Crystal record: Nb4CoRh3 (Fmm2)

Nb4CoRh3 was derived from NbRh (Pmma) by replacing 25% of the Rh by Co in an ordered pattern.

We optimised the atoms and lattice with plane-wave r2SCAN in our DFT code, keeping the symmetry. We then ran the hybrid HSE06 (our DFT code) and the hybrid HSE12s+SOC (our DFT code) on the result. For comparison we relaxed it with PBEsol (our DFT code).

Computing times, on virtual CPUs of a shared AMD EPYC server
Method | k-points | One run
r2SCAN (our DFT code) | 9×9×9 | 3.3 min on 1 CPU
r2SCAN (GPAW) | 9×9×9 | not given
PBEsol (our DFT code) | 9×9×9 | 2.2 min on 1 CPU
mBEEF (VASP) | 9×9×9 | not given
r2SCAN+rVV10 (our DFT code) | 9×9×9 | 1.8 min on 1 CPU
HSE06 (our DFT code) | 7×7×7 | 84 s on 8 CPUs
HSE12s+SOC (our DFT code) | 7×7×7 | 9.2 min on 16 CPUs
PBEsol+DMFT (w2dynamics) | 8×8×8 | not given
One run is the wall time to compute the 8-atom cell from scratch, at fixed geometry with those k-points, plus any analysis of its bands, orbitals and charges, which differs between methods. DMFT's k-points and times are for primitive cells, which can have fewer atoms, and one run covers its bands and all the iterations of its loop.

A machine-learned potential finds that this structure, once disturbed, distorts and gains at least 25 meV per atom. The properties listed below are for a state with no moment on Co. HSE06 tends to make a metal's bands too wide and its moments too large, so a GGA is often nearer to measurement. HSE12s+SOC tends to make a metal's bands too wide and its moments too large, so a GGA is often nearer to measurement. HSE12s is a refit of the screened hybrid HSE06, with more exact exchange of half the range. The density of states is a broadened average over interpolated bands, and can be 20% or more from the value at the Fermi level itself. A review of the runs doubts the density of states from HSE12s+SOC (our DFT code), as the run may have ended in a false, metastable or unconverged electronic or spin state.

Orthorhombic, Fmm2 (No. 42), with a = 5.582 Å, b = 9.069 Å, c = 9.693 Å
Nb 8d (0.250, 0, 0.225), 8b (1/4, 1/4, 0.023)
Co 4a (0, 0, 0.471)
Rh 4a (0, 0, 0.969), 8c (0, 0.247, 0.282)

At 0 K, PBEsol finds it unstable, with imaginary vibration at the zone centre (down to 45i cm⁻¹).

Property | r2SCAN | HSE06 | PBEsol | HSE12s+SOC
Formation energy (eV/atom) | −0.286 | n/a | −0.304 | n/a
Volume per atom (Å³) | 15.33 | n/a | 15.02 | n/a
Density of states within 0.4 eV of E_F (states/eV per atom) | 0.96 | 0.73 | 1.03 | 0.76

It has no band gap in r2SCAN. It has none in HSE06 or HSE12s+SOC either. Dynamical mean-field theory (PBEsol+DMFT in w2dynamics; U = 7.3 eV and J = 0.88 eV on Co d; U = 3 eV and J = 0.48 eV on Nb d; U = 4.5 eV and J = 0.67 eV on Rh d) describes the paramagnet at 600 K. Such results depend on U and J. The paramagnet is a Fermi liquid. It has a mass enhancement of 1.2 and no large unscreened d moment.